Crystal record: MnPt2Ni3 (Pmmm)

The starting structure is that of NiPt (P4/mmm), with 1/3 of the Pt replaced by Mn in one ordered arrangement.

How was it computed?
We optimised the atoms and lattice with plane-wave PBEsol in VASP, keeping the symmetry. We then ran r2SCAN (VASP) on the result. For comparison we relaxed it with the machine-learned potential PET-OMat-S.

Computing times, on virtual CPUs of a shared AMD EPYC server
Method | k-points | One run
PBEsol (VASP) | 15×11×5 | not given
r2SCAN (VASP) | 15×11×5 | not given
TM (VASP) | 15×11×5 | not given
PET-OMat-S | n/a | under 1 s on 1 CPU
PBEsol+DMFT (w2dynamics) | 16×12×6 | 13 min on 16 CPUs
One run is the wall time to compute the 6-atom cell from scratch, at fixed geometry with those k-points, plus any analysis of its bands, orbitals and charges, which differs between methods. DMFT's k-points and times are for primitive cells, which can have fewer atoms, and one run covers its bands and all the iterations of its loop.

The formation energy's elemental references include antiferromagnetic fcc Mn. The density of states is a broadened average over interpolated bands, and can be 20% or more from the value at the Fermi level itself. The spins were started parallel, and another order may lie lower. The k-mesh alone can make changes of about 3% in the density of states, so its trend here is hardly resolved.

What does the calculation predict?
Property | PBEsol | PET-OMat-S | r2SCAN
Formation energy (eV/atom) | −0.090 | −0.130 | n/a
Spin moment per atom (μB) | 0.79 | n/a | 1.10
Volume per atom (Å³) | 12.34 | 12.89 | n/a
Bulk modulus (GPa) | n/a | 176 | n/a
Density of states at E_F (states/eV per atom) | 1.55 | n/a | 0.79

It has no band gap in PBEsol, and the states at the Fermi level are mainly Ni d and Pt d. In Quantum ESPRESSO, PBEsol gives a spin moment per atom of 0.88 μB. Dynamical mean-field theory (PBEsol+DMFT in w2dynamics; U = 6 eV and J = 0.76 eV on Mn d; U = 8.5 eV and J = 0.93 eV on Ni d) describes the paramagnet at 600 K. Such results depend on U and J. The paramagnet is a metal whose carriers scatter off the localised d electrons of Mn, so no mass enhancement is given. It has unscreened d moments of up to 3.5 μB.

What is known of its stability?
At 0 K, PET-OMat-S finds no imaginary vibration in a supercell of 48 atoms.

Where are the atoms?
data_MnPt2Ni3
_symmetry_space_group_name_H-M 'Pmmm'
_symmetry_Int_Tables_number 47
_cell_length_a 2.661
_cell_length_b 3.532
_cell_length_c 7.875
_cell_angle_alpha 90
_cell_angle_beta 90
_cell_angle_gamma 90
loop_
_atom_site_label
_atom_site_fract_x
_atom_site_fract_y
_atom_site_fract_z
Mn1 0 0 0
Ni1 0.5 0.5 0.1561
Ni2 0.5 0.5 0.5
Pt1 0 0 0.3257